Relaxed structures: In8GeSiO16

Hydrostatic pressure was applied to In8GeSiO16. The atoms and the lattice relaxed at each pressure.

In8GeSiO16 (P-1), at 2 GPa, relaxed in PBEsol (VASP):
{"group": "P-1", "cell": {"a": 6.373, "b": 6.583, "c": 8.309, "alpha": 84.48, "beta": 78.94, "gamma": 75.99}, "sites": [["Ge", "1d", 0.5, 0, 0], ["In", "2i", 0.121, 0.1526, 0.3552], ["In", "2i", 0.2272, 0.3357, 0.748], ["In", "2i", 0.2698, 0.6627, 0.2515], ["In", "2i", 0.3759, 0.845, 0.6437], ["O", "2i", 0.0581, 0.9837, 0.7873], ["O", "2i", 0.0647, 0.4652, 0.2758], ["O", "2i", 0.1771, 0.8191, 0.4699], ["O", "2i", 0.193, 0.188, 0.9795], ["O", "2i", 0.2768, 0.8122, 0.0211], ["O", "2i", 0.322, 0.1807, 0.5284], ["O", "2i", 0.4346, 0.5318, 0.7284], ["O", "2i", 0.4439, 0.0069, 0.2212], ["Si", "1a", 0, 0, 0]]}

In8GeSiO16 (P-1), at 4 GPa, relaxed in PBEsol (VASP):
{"group": "P-1", "cell": {"a": 6.336, "b": 6.508, "c": 8.288, "alpha": 84.78, "beta": 78.98, "gamma": 75.9}, "sites": [["Ge", "1d", 0.5, 0, 0], ["In", "2i", 0.121, 0.1526, 0.3557], ["In", "2i", 0.2269, 0.3338, 0.7514], ["In", "2i", 0.27, 0.6649, 0.2481], ["In", "2i", 0.3762, 0.8449, 0.6432], ["O", "2i", 0.0559, 0.994, 0.7859], ["O", "2i", 0.0658, 0.4645, 0.272], ["O", "2i", 0.1775, 0.8165, 0.4704], ["O", "2i", 0.1911, 0.1904, 0.9855], ["O", "2i", 0.279, 0.8097, 0.0151], ["O", "2i", 0.3214, 0.1832, 0.5279], ["O", "2i", 0.4338, 0.5326, 0.7316], ["O", "2i", 0.4461, 0.9967, 0.2223], ["Si", "1a", 0, 0, 0]]}

In8GeSiO16 (P-1), at 6 GPa, relaxed in PBEsol (VASP):
{"group": "P-1", "cell": {"a": 6.309, "b": 6.455, "c": 8.255, "alpha": 85.06, "beta": 78.98, "gamma": 75.86}, "sites": [["Ge", "1d", 0.5, 0, 0], ["In", "2i", 0.1211, 0.1524, 0.3562], ["In", "2i", 0.2261, 0.3331, 0.7539], ["In", "2i", 0.2709, 0.6654, 0.2456], ["In", "2i", 0.3764, 0.8449, 0.6427], ["O", "2i", 0.0546, 0.0003, 0.7852], ["O", "2i", 0.0662, 0.4642, 0.272], ["O", "2i", 0.178, 0.8149, 0.4704], ["O", "2i", 0.1896, 0.1922, 0.9898], ["O", "2i", 0.2805, 0.8083, 0.011], ["O", "2i", 0.3212, 0.1847, 0.5279], ["O", "2i", 0.4327, 0.5335, 0.7335], ["O", "2i", 0.4476, 0.9904, 0.223], ["Si", "1a", 0, 0, 0]]}
